Relaxed structures: Cu2CdGeSe4

In Cu2CdGeSe4, one Se atom in 16 was replaced by P, As or Sb. All runs used one cell of 32 atoms, in which the atoms and the lattice relaxed.

P substituting for Se in Cu2CdGeSe4 (I-42m), 1 in 16, relaxed in r2SCAN:
32
Lattice="5.733 5.733 0 -5.7472 5.7472 -0.0108 0.0032 5.7298 11.1061" pbc="T T T"
Ge 2.856 2.877 0.005
Ge 2.86 8.606 0.001
Cd -0.01 11.476 0.019
Se -1.546 4.202 1.502
Se -4.189 7.281 1.519
Se 1.531 7.279 1.502
Se -1.548 9.922 1.519
Cu -0.023 2.843 2.789
Cu 2.89 5.755 2.789
Cu -2.959 5.664 2.864
Cu 0.069 8.692 2.864
Se 1.322 4.411 4.048
Se -1.327 7.06 4.041
P 1.317 10.149 3.998
Se 4.397 7.068 4.107
Cd 2.757 8.709 5.456
Ge 0.069 11.397 5.455
Ge 0.001 5.732 5.561
Cd -2.878 8.611 5.555
Se 1.339 7.059 7.045
Se 4.407 10.126 7.045
Se -1.317 10.157 7.023
Se 1.309 12.783 7.023
Cu -0.012 8.597 8.301
Cu -2.867 11.472 8.304
Cu 2.869 11.478 8.301
Cu -0.006 14.333 8.304
Se -1.536 7.269 9.614
Se -4.197 9.93 9.598
Se 1.539 9.927 9.584
Se -1.558 13.024 9.594
Cd -0.006 11.472 11.088

P substituting for Se in Cu2CdGeSe4 (I-42m), 1 in 16, relaxed in PBEsol:
32
Lattice="5.6886 5.6886 0 -5.7022 5.7022 -0.0107 0.0034 5.6853 11.0445" pbc="T T T"
Ge 2.83 2.859 0.008
Ge 2.837 8.54 0.001
Cd -0.01 11.388 0.02
Se -1.519 4.179 1.515
Se -4.164 7.208 1.534
Se 1.51 7.208 1.515
Se -1.519 9.853 1.534
Cu -0.019 2.819 2.774
Cu -2.917 5.625 2.838
Cu 2.87 5.708 2.774
Cu 0.064 8.606 2.838
P 1.316 10.061 3.949
Se 1.324 4.364 4.006
Se -1.329 7.017 4.003
Se 4.35 7.027 4.073
Cd 2.731 8.646 5.428
Ge 0.072 11.305 5.421
Ge 0.001 5.687 5.53
Cd -2.856 8.544 5.524
Se 1.342 7.02 7.023
Se 4.358 10.035 7.023
Se -1.317 10.071 7
Se 1.306 12.694 7
Cu -0.013 8.531 8.256
Cu -2.846 11.384 8.261
Cu 2.846 11.39 8.256
Cu -0.007 14.223 8.261
Se -1.511 7.2 9.541
Se -4.178 9.866 9.526
Se 1.513 9.865 9.511
Se -1.536 12.913 9.525
Cd -0.007 11.385 11.028

As substituting for Se in Cu2CdGeSe4 (I-42m), 1 in 16, relaxed in r2SCAN:
32
Lattice="5.7378 5.7378 0 -5.7718 5.7718 -0.0052 -0.012 5.7498 11.1372" pbc="T T T"
Ge 2.854 8.622 0
Cd -0.034 11.509 0.021
Se -1.531 4.201 1.496
Se -4.216 7.318 1.518
Se 1.537 7.269 1.496
Se -1.58 9.954 1.518
Cu -0.021 2.844 2.808
Cu -2.88 5.751 2.789
Cu 2.894 5.758 2.808
Cu -0.013 8.618 2.789
As 1.331 10.145 3.968
Se 1.306 4.432 4.063
Se -1.362 7.099 4.094
Se 4.398 7.078 4.129
Cd 2.787 8.689 5.523
Ge 0.031 11.445 5.504
Ge -0.01 5.748 5.59
Cd -2.928 8.666 5.597
Se 1.316 7.075 7.088
Se -1.354 10.199 7.067
Se 4.401 10.16 7.088
Se 1.277 12.83 7.067
Cu -0.042 8.626 8.326
Cu -2.907 11.514 8.347
Cu 2.849 11.518 8.326
Cu -0.039 14.383 8.347
Se -1.561 7.299 9.646
Se -4.232 9.97 9.645
Se 1.52 9.956 9.597
Se -1.596 13.071 9.632
Ge 2.836 8.639 11.129
Cd -0.029 11.505 11.095

As substituting for Se in Cu2CdGeSe4 (I-42m), 1 in 16, relaxed in PBEsol:
32
Lattice="5.6948 5.6948 0 -5.7258 5.7258 -0.0048 -0.0109 5.7057 11.0857" pbc="T T T"
Ge -2.864 2.864 -0.001
Cd -0.034 11.423 0.024
Se -1.499 4.174 1.51
Se -4.189 7.243 1.535
Se 1.521 7.193 1.51
Se -1.548 9.884 1.535
Cu -0.015 2.815 2.799
Cu -2.836 5.707 2.761
Cu 2.879 5.71 2.799
Cu -0.012 8.53 2.761
As 1.331 10.059 3.918
Se 1.308 4.387 4.022
Se 4.352 7.038 4.099
Se -1.366 7.061 4.062
Cd 2.762 8.628 5.503
Ge 0.036 11.353 5.48
Ge -0.01 5.705 5.563
Cd -2.908 8.602 5.57
Se 1.319 7.036 7.073
Se -1.354 10.112 7.051
Se 4.353 10.07 7.073
Se 1.278 12.744 7.051
Cu -0.042 8.56 8.29
Cu -2.884 11.427 8.313
Cu 2.829 11.431 8.29
Cu -0.037 14.273 8.313
Se 1.495 9.895 9.531
Se -1.536 7.231 9.582
Se -4.214 9.909 9.582
Se -1.571 12.961 9.572
Cd -0.029 11.419 11.044
Ge 2.812 8.578 11.08

Sb substituting for Se in Cu2CdGeSe4 (I-42m), 1 in 16, relaxed in r2SCAN:
32
Lattice="5.7599 5.7599 0 -5.8042 5.8042 0.0111 -0.0329 5.7928 11.1994" pbc="T T T"
Ge -2.897 2.897 0.007
Cd -0.052 11.572 0.052
Se -1.488 4.202 1.476
Se 1.558 7.248 1.476
Se -4.233 7.37 1.526
Se -1.61 9.993 1.526
Cu -2.76 5.86 2.686
Cu -0.1 8.52 2.686
Cu -0.007 2.842 2.845
Cu 2.918 5.767 2.845
Sb 1.36 10.16 3.927
Se 1.296 4.464 4.092
Se -1.39 7.149 4.157
Se 4.404 7.116 4.168
Ge -0.017 5.777 5.637
Ge -0.026 11.546 5.619
Cd -2.972 8.732 5.656
Cd 2.853 8.666 5.663
Se 1.277 7.109 7.165
Se 4.41 10.242 7.165
Se -1.422 10.278 7.153
Se 1.242 12.941 7.153
Cu -0.09 8.686 8.375
Cu -2.968 11.593 8.447
Cu 2.833 11.61 8.375
Cu -0.073 14.487 8.447
Se 1.498 10.021 9.608
Se -1.594 7.354 9.715
Se -4.284 10.044 9.749
Se -1.649 13.169 9.704
Cd -0.054 11.573 11.103
Ge 2.8 8.719 11.168

Sb substituting for Se in Cu2CdGeSe4 (I-42m), 1 in 16, relaxed in PBEsol:
32
Lattice="5.7164 5.7164 0 -5.7541 5.7541 0.0105 -0.029 5.7454 11.1484" pbc="T T T"
Ge -2.876 2.876 0.006
Cd -0.048 11.481 0.055
Se -1.449 4.167 1.49
Se 1.549 7.165 1.49
Se -4.2 7.286 1.544
Se -1.569 9.917 1.544
Cu -2.706 5.812 2.658
Cu -0.095 8.422 2.658
Cu 0.002 2.807 2.837
Cu 2.909 5.714 2.837
Sb 1.355 10.078 3.871
Se 1.298 4.418 4.045
Se -1.392 7.109 4.131
Se 4.358 7.075 4.138
Ge -0.015 5.731 5.609
Cd 2.825 8.608 5.637
Cd -2.953 8.669 5.627
Ge -0.017 11.45 5.596
Se 1.283 7.07 7.149
Se 4.363 10.149 7.149
Se -1.417 10.184 7.135
Se 1.249 12.85 7.135
Cu -0.086 8.616 8.34
Cu 2.817 11.519 8.34
Cu -2.937 11.501 8.411
Cu -0.068 14.37 8.411
Se 1.475 9.958 9.542
Se -1.621 13.053 9.645
Se -1.565 7.281 9.653
Se -4.261 9.977 9.682
Ge 2.776 8.657 11.121
Cd -0.05 11.483 11.056
